Relaxed structures: Mg2Hf2Ti

In Mg2Hf2Ti, one Mg atom in 10 was replaced by Li, Cu or Zn. All runs used one cell of 25 atoms, in which the atoms and the lattice relaxed.

Mg2Hf2Ti (I4/mmm), relaxed in HSEsol:
{"group": "I4/mmm", "cell": {"a": 3.004, "c": 23.232}, "sites": [["Hf", "4e", 0, 0, 0.4114], ["Mg", "4e", 0, 0, 0.1965], ["Ti", "2a", 0, 0, 0]]}

Mg2Hf2Ti (I4/mmm), relaxed in HSE06:
{"group": "I4/mmm", "cell": {"a": 3.034, "c": 23.374}, "sites": [["Hf", "4e", 0, 0, 0.4112], ["Mg", "4e", 0, 0, 0.1968], ["Ti", "2a", 0, 0, 0]]}

Li substituting for Mg in Mg2Hf2Ti (I4/mmm), 1 in 10, relaxed in r2SCAN:
{"group": "I4", "cell": {"a": 6.751, "c": 23.175}, "sites": [["Hf", "2a", 0, 0, 0.2098], ["Hf", "2a", 0, 0, 0.3896], ["Hf", "8c", 0.0999, 0.3006, 0.8891], ["Hf", "8c", 0.1001, 0.2998, 0.7105], ["Li", "2a", 0, 0, 0.9995], ["Mg", "2a", 0, 0, 0.6027], ["Mg", "8c", 0.1, 0.3004, 0.103], ["Mg", "8c", 0.1081, 0.3024, 0.497], ["Ti", "2a", 0, 0, 0.8002], ["Ti", "8c", 0.1, 0.3, 0.3]]}

Li substituting for Mg in Mg2Hf2Ti (I4/mmm), 1 in 10, relaxed in PBEsol:
{"group": "I4", "cell": {"a": 6.715, "c": 22.822}, "sites": [["Hf", "2a", 0, 0, 0.2102], ["Hf", "2a", 0, 0, 0.3892], ["Hf", "8c", 0.0998, 0.3005, 0.8889], ["Hf", "8c", 0.1001, 0.2998, 0.7108], ["Li", "2a", 0, 0, 0.9989], ["Mg", "2a", 0, 0, 0.6031], ["Mg", "8c", 0.0999, 0.3001, 0.1033], ["Mg", "8c", 0.1087, 0.3026, 0.4965], ["Ti", "2a", 0, 0, 0.8002], ["Ti", "8c", 0.0999, 0.3, 0.3]]}

Li substituting for Mg in Mg2Hf2Ti (I4/mmm), 1 in 10, relaxed in HSE06:
{"group": "I4", "cell": {"a": 6.764, "c": 23.418}, "sites": [["Hf", "2a", 0, 0, 0.2108], ["Hf", "2a", 0, 0, 0.3887], ["Hf", "8c", 0.0999, 0.3005, 0.8881], ["Hf", "8c", 0.1, 0.2999, 0.7114], ["Li", "2a", 0, 0, 0.9992], ["Mg", "2a", 0, 0, 0.603], ["Mg", "8c", 0.0997, 0.3003, 0.1033], ["Mg", "8c", 0.1093, 0.3028, 0.4967], ["Ti", "2a", 0, 0, 0.8001], ["Ti", "8c", 0.1002, 0.3, 0.3]]}

Cu substituting for Mg in Mg2Hf2Ti (I4/mmm), 1 in 10, relaxed in r2SCAN:
{"group": "I4", "cell": {"a": 6.793, "c": 22.379}, "sites": [["Cu", "2a", 0, 0, 0.9855], ["Hf", "2a", 0, 0, 0.2096], ["Hf", "2a", 0, 0, 0.3939], ["Hf", "8c", 0.0987, 0.2984, 0.8937], ["Hf", "8c", 0.1008, 0.3004, 0.7084], ["Mg", "2a", 0, 0, 0.6006], ["Mg", "8c", 0.0964, 0.2961, 0.1003], ["Mg", "8c", 0.1189, 0.305, 0.4989], ["Ti", "2a", 0, 0, 0.8003], ["Ti", "8c", 0.0997, 0.3007, 0.3013]]}

Cu substituting for Mg in Mg2Hf2Ti (I4/mmm), 1 in 10, relaxed in PBEsol:
{"group": "I4", "cell": {"a": 6.731, "c": 22.281}, "sites": [["Cu", "2a", 0, 0, 0.3838], ["Hf", "2a", 0, 0, 0.6105], ["Hf", "2a", 0, 0, 0.7927], ["Hf", "8c", 0.0989, 0.2986, 0.2925], ["Hf", "8c", 0.1008, 0.3003, 0.1095], ["Mg", "2a", 0, 0, 0.0015], ["Mg", "8c", 0.0966, 0.2967, 0.5013], ["Mg", "8c", 0.1211, 0.3054, 0.8982], ["Ti", "2a", 0, 0, 0.2003], ["Ti", "8c", 0.0996, 0.3006, 0.7012]]}

Cu substituting for Mg in Mg2Hf2Ti (I4/mmm), 1 in 10, relaxed in HSE06:
{"group": "I4", "cell": {"a": 6.742, "c": 23.273}, "sites": [["Cu", "2a", 0, 0, 0.9849], ["Hf", "2a", 0, 0, 0.2115], ["Hf", "2a", 0, 0, 0.3907], ["Hf", "8c", 0.099, 0.2989, 0.8902], ["Hf", "8c", 0.1006, 0.3, 0.7113], ["Mg", "2a", 0, 0, 0.6022], ["Mg", "8c", 0.0975, 0.2985, 0.1023], ["Mg", "8c", 0.1252, 0.3059, 0.4978], ["Ti", "2a", 0, 0, 0.8004], ["Ti", "8c", 0.0994, 0.3003, 0.3009]]}

Zn substituting for Mg in Mg2Hf2Ti (I4/mmm), 1 in 10, relaxed in r2SCAN:
{"group": "I4", "cell": {"a": 6.736, "c": 22.998}, "sites": [["Hf", "2a", 0, 0, 0.2107], ["Hf", "2a", 0, 0, 0.3916], ["Hf", "8c", 0.0989, 0.2992, 0.8915], ["Hf", "8c", 0.1006, 0.3004, 0.7097], ["Mg", "2a", 0, 0, 0.6017], ["Mg", "8c", 0.0972, 0.2976, 0.1015], ["Mg", "8c", 0.1169, 0.3033, 0.4979], ["Ti", "2a", 0, 0, 0.8003], ["Ti", "8c", 0.1002, 0.3002, 0.3007], ["Zn", "2a", 0, 0, 0.9905]]}

Zn substituting for Mg in Mg2Hf2Ti (I4/mmm), 1 in 10, relaxed in PBEsol:
{"group": "I4", "cell": {"a": 6.698, "c": 22.68}, "sites": [["Hf", "2a", 0, 0, 0.2112], ["Hf", "2a", 0, 0, 0.3912], ["Hf", "8c", 0.0989, 0.2991, 0.8911], ["Hf", "8c", 0.1006, 0.3004, 0.7101], ["Mg", "2a", 0, 0, 0.6022], ["Mg", "8c", 0.0972, 0.2976, 0.1019], ["Mg", "8c", 0.1168, 0.3034, 0.4975], ["Ti", "2a", 0, 0, 0.8002], ["Ti", "8c", 0.1005, 0.3003, 0.3007], ["Zn", "2a", 0, 0, 0.9897]]}

Zn substituting for Mg in Mg2Hf2Ti (I4/mmm), 1 in 10, relaxed in HSEsol:
{"group": "I4", "cell": {"a": 6.69, "c": 23.066}, "sites": [["Hf", "2a", 0, 0, 0.6115], ["Hf", "2a", 0, 0, 0.7903], ["Hf", "8c", 0.0991, 0.2993, 0.2903], ["Hf", "8c", 0.1005, 0.3002, 0.111], ["Mg", "2a", 0, 0, 0.0023], ["Mg", "8c", 0.0977, 0.2981, 0.5021], ["Mg", "8c", 0.117, 0.3029, 0.8974], ["Ti", "2a", 0, 0, 0.2004], ["Ti", "8c", 0.0999, 0.3001, 0.7006], ["Zn", "2a", 0, 0, 0.3902]]}

Zn substituting for Mg in Mg2Hf2Ti (I4/mmm), 1 in 10, relaxed in HSE06:
{"group": "I4", "cell": {"a": 6.754, "c": 23.22}, "sites": [["Hf", "2a", 0, 0, 0.6113], ["Hf", "2a", 0, 0, 0.7905], ["Hf", "8c", 0.0992, 0.2994, 0.2905], ["Hf", "8c", 0.1005, 0.3002, 0.1107], ["Mg", "2a", 0, 0, 0.0021], ["Mg", "8c", 0.0977, 0.2981, 0.5018], ["Mg", "8c", 0.1157, 0.3027, 0.8976], ["Ti", "2a", 0, 0, 0.2004], ["Ti", "8c", 0.0999, 0.3001, 0.7006], ["Zn", "2a", 0, 0, 0.3908]]}
